Relaxed structures: ScGaN2

In ScGaN2 at 6 GPa, every Ga atom was replaced by B, Al or In. Each began in the structure of ScGaN2, and the atoms and the lattice relaxed at 6 GPa within its symmetry.

ScBN2 (P4/mmm), at 6 GPa, relaxed in PBE (VASP):
{"group": "P4/mmm", "cell": {"a": 2.957, "c": 4.183}, "sites": [["B", "1d", 0.5, 0.5, 0.5], ["N", "1b", 0, 0, 0.5], ["N", "1c", 0.5, 0.5, 0], ["Sc", "1a", 0, 0, 0]]}

ScAlN2 (P4/mmm), at 6 GPa, relaxed in PBE (VASP):
{"group": "P4/mmm", "cell": {"a": 3.036, "c": 4.312}, "sites": [["Al", "1d", 0.5, 0.5, 0.5], ["N", "1b", 0, 0, 0.5], ["N", "1c", 0.5, 0.5, 0], ["Sc", "1a", 0, 0, 0]]}

ScInN2 (P4/mmm), at 6 GPa, relaxed in PBE (VASP):
{"group": "P4/mmm", "cell": {"a": 3.223, "c": 4.606}, "sites": [["In", "1d", 0.5, 0.5, 0.5], ["N", "1b", 0, 0, 0.5], ["N", "1c", 0.5, 0.5, 0], ["Sc", "1a", 0, 0, 0]]}
